Relaxed structures: MgZnTe2

Biaxial strain was applied to MgZnTe2 in the (001) plane. Positive strain is tensile. The atoms and the rest of the lattice relaxed, so that the only stress is the imposed one.

MgZnTe2 (P-4m2), relaxed in PBEsol (VASP):
{"group": "P-4m2", "cell": {"a": 4.402, "c": 6.319}, "sites": [["Mg", "1b", 0.5, 0.5, 0], ["Te", "2g", 0, 0.5, 0.7335], ["Zn", "1d", 0, 0, 0.5]]}

MgZnTe2 (P-4m2), relaxed in PBE+D3 (CP2K):
{"group": "P-4m2", "cell": {"a": 4.443, "c": 6.342}, "sites": [["Mg", "1b", 0.5, 0.5, 0], ["Te", "2g", 0, 0.5, 0.7351], ["Zn", "1d", 0, 0, 0.5]]}

MgZnTe2 (P-4m2), -0.5% biaxial strain in the (001) plane, relaxed in PBEsol (VASP):
{"group": "P-4m2", "cell": {"a": 4.38, "c": 6.357}, "sites": [["Mg", "1b", 0.5, 0.5, 0], ["Te", "2g", 0, 0.5, 0.7334], ["Zn", "1d", 0, 0, 0.5]]}

MgZnTe2 (P-4m2), -0.5% biaxial strain in the (001) plane, relaxed in PBE+D3 (CP2K):
{"group": "P-4m2", "cell": {"a": 4.421, "c": 6.38}, "sites": [["Mg", "1b", 0.5, 0.5, 0], ["Te", "2g", 0, 0.5, 0.7351], ["Zn", "1d", 0, 0, 0.5]]}

MgZnTe2 (P-4m2), +0.5% biaxial strain in the (001) plane, relaxed in PBEsol (VASP):
{"group": "P-4m2", "cell": {"a": 4.424, "c": 6.281}, "sites": [["Mg", "1b", 0.5, 0.5, 0], ["Te", "2g", 0, 0.5, 0.7335], ["Zn", "1d", 0, 0, 0.5]]}

MgZnTe2 (P-4m2), +0.5% biaxial strain in the (001) plane, relaxed in PBE+D3 (CP2K):
{"group": "P-4m2", "cell": {"a": 4.466, "c": 6.303}, "sites": [["Mg", "1b", 0.5, 0.5, 0], ["Te", "2g", 0, 0.5, 0.7352], ["Zn", "1d", 0, 0, 0.5]]}

MgZnTe2 (P-4m2), +1% biaxial strain in the (001) plane, relaxed in PBEsol (VASP):
{"group": "P-4m2", "cell": {"a": 4.446, "c": 6.244}, "sites": [["Mg", "1b", 0.5, 0.5, 0], ["Te", "2g", 0, 0.5, 0.7335], ["Zn", "1d", 0, 0, 0.5]]}

MgZnTe2 (P-4m2), +1% biaxial strain in the (001) plane, relaxed in PBE+D3 (CP2K):
{"group": "P-4m2", "cell": {"a": 4.488, "c": 6.263}, "sites": [["Mg", "1b", 0.5, 0.5, 0], ["Te", "2g", 0, 0.5, 0.7352], ["Zn", "1d", 0, 0, 0.5]]}

MgZnTe2 (P-4m2), +1% biaxial strain in the (001) plane, other dimensions held, relaxed in PBEsol (VASP):
{"group": "P-4m2", "cell": {"a": 4.446, "c": 6.319}, "sites": [["Mg", "1b", 0.5, 0.5, 0], ["Te", "2g", 0, 0.5, 0.7334], ["Zn", "1d", 0, 0, 0.5]]}

MgZnTe2 (P-4m2), +1% biaxial strain in the (001) plane, other dimensions held, relaxed in PBE+D3 (CP2K):
{"group": "P-4m2", "cell": {"a": 4.488, "c": 6.342}, "sites": [["Mg", "1b", 0.5, 0.5, 0], ["Te", "2g", 0, 0.5, 0.735], ["Zn", "1d", 0, 0, 0.5]]}
